Cr2SeTe (Amm2)

The starting structure is that of CrTe (P6_3/mmc), with 1/2 of the Te replaced by Se in one ordered arrangement.

How was it computed?
Our DFT code relaxed the cell in PBEsol, with our DFT code's soft PAW datasets, plane waves to 420 eV, Gaussian smearing of 0.1 eV. That geometry also served for r2SCAN (VASP). A copy was also relaxed with the machine-learned potential MACE-MPA-0.

Computing times, on virtual CPUs of a shared Intel Xeon (Granite Rapids) server
Method | k-points | One run
PBEsol (our DFT code) | 9×6×5 | 2.2 min on 4 CPUs
r2SCAN (VASP) | 9×6×5 | not given
MACE-MPA-0 | n/a | under 1 s on 1 CPU
One run is the wall time to compute the 8-atom cell from scratch, at fixed geometry with those k-points, plus any analysis of its bands, orbitals and charges, which differs between methods.

The density of states is a broadened average over interpolated bands, and can be 20% or more from the value at the Fermi level itself. Bulk Cr2SeTe was computed with one antiparallel order, which can lower its symmetry. At its relaxed geometry under PBEsol, the parallel order ends about 70 meV per magnetic atom higher, and no other order was tried. The k-mesh alone can make changes of about 3% in the density of states, so its trend here is hardly resolved.

Where are the atoms?
The crystal is orthorhombic (Amm2). Its 8-atom cell in POSCAR format:
Cr2SeTe
1.0
-3.8809 0 0
0 0 -6.0385
0 -6.578 0
Cr Se Te
4 2 2
Direct
0 0.2747 0.0005
0 0.7253 0.0004
0.5 0.2747 0.5004
0.5 0.7253 0.5005
0 0.5 0.6657
0.5 0.5 0.1657
0.5 0 0.8334
0 0 0.3334

What is known of its stability?
At 0 K, MACE-MPA-0 finds no imaginary vibration in a supercell of 64 atoms.

What does the calculation predict?
Formation energy (eV/atom): PBEsol gives −0.064, MACE-MPA-0 gives −0.150
Volume per atom (Å³): PBEsol gives 19.27, MACE-MPA-0 gives 21.35
Bulk modulus (GPa): MACE-MPA-0 gives 52
Density of states within 0.4 eV of E_F (states/eV per atom): PBEsol gives 0.69, r2SCAN gives 0.56

It has no band gap in PBEsol, and the states at the Fermi level are mainly Cr d.